Crystal record: Pr5Co3Al2 (I213)

The starting structure is that of Pr5Ru3Al2 (I213), with Ru replaced by Co.

Method
VASP relaxed the atoms and the lattice in PBE, with PBE PAW potentials (Al, Co, Pr_3), a 520 eV cutoff, Gaussian smearing of 0.1 eV and 4×4×4 k-points along the computed cell's own vectors. The spins are collinear and spin–orbit coupling is left out, so no moment has an orbital part. An atom's moment is the part within a sphere round it, so the atoms' moments needn't add up to the cell's.

Computing times, on virtual CPUs of a shared server
Method | k-points | Work | Runs | Total CPU time
PBE (VASP) | 4×4×4 | 1 cell of 20 atoms, relaxed | 4 | 5.3 h
A total includes any relaxation, mostly from another method's geometry, and further runs for band edges, spin states, other properties or references, whose cells and meshes can differ.

The 4f electrons of Pr are frozen in the core, as in Pr³⁺, so no computed moment includes theirs. By Hund's rules the free ion has 3.2 μB, from spin and orbit together, and a crystal's field can lower that. The PBE formation energy is against the pure elements, each relaxed by the same method, and has no fitted corrections. In a test on known compounds, such values lay typically 0.05 eV per atom from measured enthalpies, and over 0.18 in one case of ten. It doesn't show whether the crystal is stable against other compounds.

Structure
The crystal is cubic (I213). Its 20-atom cell in fractional coordinates:
a, b, c = 8.46, 8.46, 8.46 Å; α, β, γ = 109.47°, 109.47°, 109.47°
Al 0.5931 0.5931 0.5931
Al 0.5 0 0.9069
Al 0.9069 0.5 0
Al 0 0.9069 0.5
Co 0.25 0.1151 0.8651
Co 0.75 0.3849 0.6349
Co 0.8651 0.25 0.1151
Co 0.1151 0.8651 0.25
Co 0.6349 0.75 0.3849
Co 0.3849 0.6349 0.75
Pr 0.25 0.6887 0.4387
Pr 0.75 0.8113 0.0613
Pr 0.4387 0.25 0.6887
Pr 0.6887 0.4387 0.25
Pr 0.0613 0.75 0.8113
Pr 0.8113 0.0613 0.75
Pr 0.209 0.209 0.209
Pr 0.5 0 0.291
Pr 0.291 0.5 0
Pr 0 0.291 0.5

Spin moments in μB, without the 4f electrons of Pr, in the same order of atoms:
PBE: 0.00 0.00 0.00 0.00 0.00 0.00 0.00 0.00 0.00 0.00 0.00 0.00 0.00 0.00 0.00 0.00 0.00 0.00 0.00 0.00

Results
Net spin moment of the 20-atom cell, without the 4f electrons of Pr: PBE gives 0.00 μB
Formation energy: PBE gives −0.202 eV/atom
Volume: PBE gives 23.30 Å³ per atom

In PBE the state given has no atom with a moment of 0.1 μB or more, and no gap or one of under 0.1 eV. Its spins started with sizes of 2.5 μB on Co. The crystal was first relaxed from a start with parallel spins, and two other patterns of signs were then tried at that geometry. Both ended with much the same moments as the first. An order that wasn't tried may lie lower. The relaxation kept the symmetry of the atoms and their starting spins. Any distortions of under 0.02 Å were then averaged out.